Relaxed structures: Yb3Ag2HgGe3

The Hg and Ag atoms of Yb3Ag2HgGe3 were arranged in different patterns on the sites that they share. All patterns used one cell of 18 atoms with 6 of these sites, and the atoms and the lattice relaxed.

Yb3Ag2HgGe3 (Amm2), relaxed in r2SCAN:
{"group": "Amm2", "cell": {"a": 4.27, "b": 12.338, "c": 7.206}, "sites": [["Ag", "4e", 0.5, 0.1247, 0.1281], ["Ge", "2a", 0, 0, 0.0083], ["Ge", "4e", 0.5, 0.1703, 0.4955], ["Hg", "2b", 0.5, 0, 0.7493], ["Yb", "2a", 0, 0, 0.419], ["Yb", "4d", 0, 0.2099, 0.788]]}

Yb3Ag2HgGe3 (Amm2), relaxed in PBEsol:
{"group": "Amm2", "cell": {"a": 4.242, "b": 12.153, "c": 7.121}, "sites": [["Ag", "4e", 0.5, 0.1238, 0.1277], ["Ge", "2a", 0, 0, 0.0105], ["Ge", "4e", 0.5, 0.1711, 0.4947], ["Hg", "2b", 0.5, 0, 0.7502], ["Yb", "2a", 0, 0, 0.4203], ["Yb", "4d", 0, 0.2098, 0.7872]]}

Yb3Ag2HgGe3 (Ima2), relaxed in PBEsol:
{"group": "Ima2", "cell": {"a": 8.484, "b": 12.3, "c": 7.043}, "sites": [["Ag", "4b", 0.25, 0.0048, 0.7605], ["Ag", "4b", 0.25, 0.1254, 0.1318], ["Ge", "4a", 0, 0, 0.0038], ["Ge", "4b", 0.25, 0.1664, 0.5079], ["Ge", "4b", 0.25, 0.6621, 0.0195], ["Hg", "4b", 0.25, 0.6251, 0.6363], ["Yb", "4a", 0, 0, 0.4311], ["Yb", "8c", 0.0032, 0.2106, 0.8013]]}

Yb3Ag2HgGe3 (Cm), relaxed in PBEsol:
{"group": "Cm", "cell": {"a": 14.094, "b": 8.479, "c": 7.086, "beta": 119.82}, "sites": [["Ag", "2a", 0.1269, 0, 0.7416], ["Ag", "2a", 0.253, 0.5, 0.2403], ["Ag", "2a", 0.3737, 0, 0.9886], ["Ag", "2a", 0.3764, 0.5, 0.9914], ["Ge", "2a", 0.0798, 0, 0.3274], ["Ge", "2a", 0.0818, 0.5, 0.3099], ["Ge", "2a", 0.4152, 0, 0.6642], ["Ge", "2a", 0.4173, 0.5, 0.657], ["Ge", "4b", 0.2532, 0.2508, 0.9899], ["Hg", "2a", 0.1243, 0.5, 0.736], ["Hg", "2a", 0.248, 0, 0.2397], ["Yb", "4b", 0.0397, 0.2471, 0.9894], ["Yb", "4b", 0.2493, 0.2527, 0.5687], ["Yb", "4b", 0.4596, 0.2501, 0.4105]]}

Yb3Ag2HgGe3 (Imm2), relaxed in PBEsol:
{"group": "Imm2", "cell": {"a": 8.478, "b": 12.302, "c": 7.042}, "sites": [["Ag", "2a", 0, 0, 0.4895], ["Ag", "2b", 0, 0.5, 0.989], ["Ag", "4d", 0, 0.3767, 0.616], ["Ge", "4c", 0.2441, 0.5, 0.7447], ["Ge", "4d", 0, 0.1684, 0.7301], ["Ge", "4d", 0, 0.3399, 0.244], ["Hg", "4d", 0, 0.1284, 0.1171], ["Yb", "4c", 0.2463, 0, 0.819], ["Yb", "8e", 0.2493, 0.2897, 0.9482]]}
